Relaxed structures: GdCuSi

Biaxial strain was applied to GdCuSi in the (10-10) plane. Positive strain is tensile. The atoms and the rest of the lattice relaxed, so that the only stress is the imposed one.

GdCuSi (P63/mmc), spin-polarized, relaxed in PBEsol (VASP):
{"group": "P6_3/mmc", "cell": {"a": 4.114, "c": 7.543}, "sites": [["Cu", "2c", "1/3", "2/3", 0.25], ["Gd", "2a", 0, 0, 0], ["Si", "2d", "1/3", "2/3", 0.75]]}

GdCuSi (P63/mmc), -1.5% biaxial strain in the (10-10) plane, spin-polarized, relaxed in PBEsol (VASP):
{"group": "Cmcm", "cell": {"a": 4.052, "b": 7.192, "c": 7.43}, "sites": [["Cu", "4c", 0, 0.3348, 0.75], ["Gd", "4a", 0, 0, 0], ["Si", "4c", 0, 0.3332, 0.25]]}

GdCuSi (P63/mmc), -3% biaxial strain in the (10-10) plane, spin-polarized, relaxed in PBEsol (VASP):
{"group": "Cmcm", "cell": {"a": 3.991, "b": 7.26, "c": 7.317}, "sites": [["Cu", "4c", 0, 0.336, 0.75], ["Gd", "4a", 0, 0, 0], ["Si", "4c", 0, 0.3331, 0.25]]}

GdCuSi (P63/mmc), -4.5% biaxial strain in the (10-10) plane, spin-polarized, relaxed in PBEsol (VASP):
{"group": "Cmcm", "cell": {"a": 3.929, "b": 7.335, "c": 7.204}, "sites": [["Cu", "4c", 0, 0.3372, 0.75], ["Gd", "4a", 0, 0, 0], ["Si", "4c", 0, 0.3329, 0.25]]}

GdCuSi (P63/mmc), -4.5% biaxial strain in the (10-10) plane, other dimensions held, spin-polarized, relaxed in PBEsol (VASP):
{"group": "Cmcm", "cell": {"a": 3.929, "b": 7.126, "c": 7.204}, "sites": [["Cu", "4c", 0, 0.3362, 0.75], ["Gd", "4a", 0, 0, 0], ["Si", "4c", 0, 0.3331, 0.25]]}
